Relaxed structures: CaSO4

Films of CaSO4 with (110) faces were cut to different thicknesses. Each has the bulk's composition, and bare surfaces. Indices refer to the conventional cell of the ordered crystal (F-43m). The in-plane lattice was held at the bulk's, and all atoms relaxed.

The (110) surface of CaSO4 (F-43m), 6.0 Å film, relaxed in PBEsol (VASP):
12
Lattice="5.9809 0 0 0 8.4582 0 0 0 18.4028" pbc="T T F"
O 2.99 5.54 7.778
O 1.79 3.419 7.915
O 4.191 3.419 7.915
S 2.99 4.169 8.348
O 0 0.098 8.564
Ca 0 2.385 8.613
O 2.99 4.328 9.839
Ca 2.99 6.614 9.789
S 0 8.399 10.055
O 1.201 7.648 10.487
O 4.78 7.648 10.487
O 0 1.311 10.625

The (110) surface of CaSO4 (F-43m), 9.0 Å film, relaxed in PBEsol (VASP):
18
Lattice="5.9809 0 0 0 8.4582 0 0 0 21.3933" pbc="T T F"
O 2.99 5.25 6.623
O 1.794 3.356 7.589
O 4.187 3.356 7.589
S 2.99 4.264 7.667
Ca 0 2.299 7.897
O 2.99 4.864 9.034
O 0 0.822 9.49
Ca 2.99 6.255 10.697
O 1.208 7.574 10.697
O 4.772 7.574 10.697
S 0 8.414 10.697
O 0 0.822 11.903
O 2.99 4.864 12.359
Ca 0 2.299 13.496
S 2.99 4.264 13.726
O 1.794 3.356 13.805
O 4.187 3.356 13.805
O 2.99 5.25 14.77
